Crystal record: Ca2ZnGe (Fmmm)

This crystal was built from Ca2CdGe (Fmmm; itself made from CaIn by substitution) by replacing Cd by Zn.

How was it computed?
The geometry is from PBE (Quantum ESPRESSO, 50 Ry cutoff) under symmetry constraints. Values from the machine-learned potential SevenNet-l3i5 follow a separate relaxation.

Computing times, on virtual CPUs of a shared server
Method | k-points | One run
PBE (Quantum ESPRESSO) | 7×7×7 | 3.8 min on 8 CPUs
SevenNet-l3i5 | n/a | under 1 s on 1 CPU
One run is the wall time to compute the 8-atom cell from scratch, at fixed geometry with those k-points, plus any analysis of its bands, orbitals and charges, which differs between methods.

The density of states is a broadened average over interpolated bands, and can be 20% or more from the value at the Fermi level itself.

Where are the atoms?
The crystal is orthorhombic (Fmmm). Its primitive cell in extended XYZ format, in Å:
8
Lattice="4.8741 0 4.8708 4.8741 4.0029 0 0 4.0029 4.8708" pbc="T T T"
Ca 2.437 2.001 2.435
Ca 7.311 6.004 7.306
Ca 4.874 5.63 4.871
Ca 4.874 2.376 4.871
Ge 7.697 4.003 4.871
Ge 2.052 4.003 4.871
Zn 4.874 4.003 7.818
Zn 4.874 4.003 1.924

What does the calculation predict?
Property | PBE | SevenNet-l3i5
Formation energy (eV/atom) | −0.436 | −0.453
Volume per atom (Å³) | 23.76 | 23.95
Bulk modulus (GPa) | n/a | 39
Density of states within 0.4 eV of E_F (states/eV per atom) | 0.44 | n/a

It has no band gap in PBE, and the states at the Fermi level are mainly Ca d, Ge p and Zn p.

What is known of its stability?
At 0 K, SevenNet-l3i5 finds no imaginary vibration in a supercell of 64 atoms.